Relaxed structures: PdSe2

In PdSe2, a fraction x of the Se atoms was replaced by S. Every composition used one cell of 12 atoms with 8 of these sites, and the atoms and the lattice relaxed.

Pd4Se5S3 (R3), relaxed in r2SCAN (VASP):
{"group": "R3", "cell": {"a": 8.658, "c": 10.628}, "sites": [["Pd", "3a", 0, 0, 0.5066], ["Pd", "9b", 0.0007, 0.5077, 0.4975], ["S", "9b", 0.0987, 0.6965, 0.2986], ["Se", "3a", 0, 0, 0.1105], ["Se", "3a", 0, 0, 0.8871], ["Se", "9b", 0.0254, 0.2627, 0.3692]]}

PdSeS (P213), relaxed in r2SCAN (VASP):
{"group": "P2_13", "cell": {"a": 6.085}, "sites": [["Pd", "4a", 0.0077, 0.9923, 0.4923], ["S", "4a", 0.103, 0.103, 0.103], ["Se", "4a", 0.1072, 0.3928, 0.6072]]}

Pd4SeS7 (R3), relaxed in r2SCAN (VASP):
{"group": "R3", "cell": {"a": 8.426, "c": 10.372}, "sites": [["Pd", "3a", 0, 0, 0.0012], ["Pd", "9b", 0.1694, 0.8302, 0.3333], ["S", "3a", 0, 0, 0.606], ["S", "9b", 0.0355, 0.2672, 0.8668], ["S", "9b", 0.1021, 0.704, 0.7998], ["Se", "3a", 0, 0, 0.393]]}
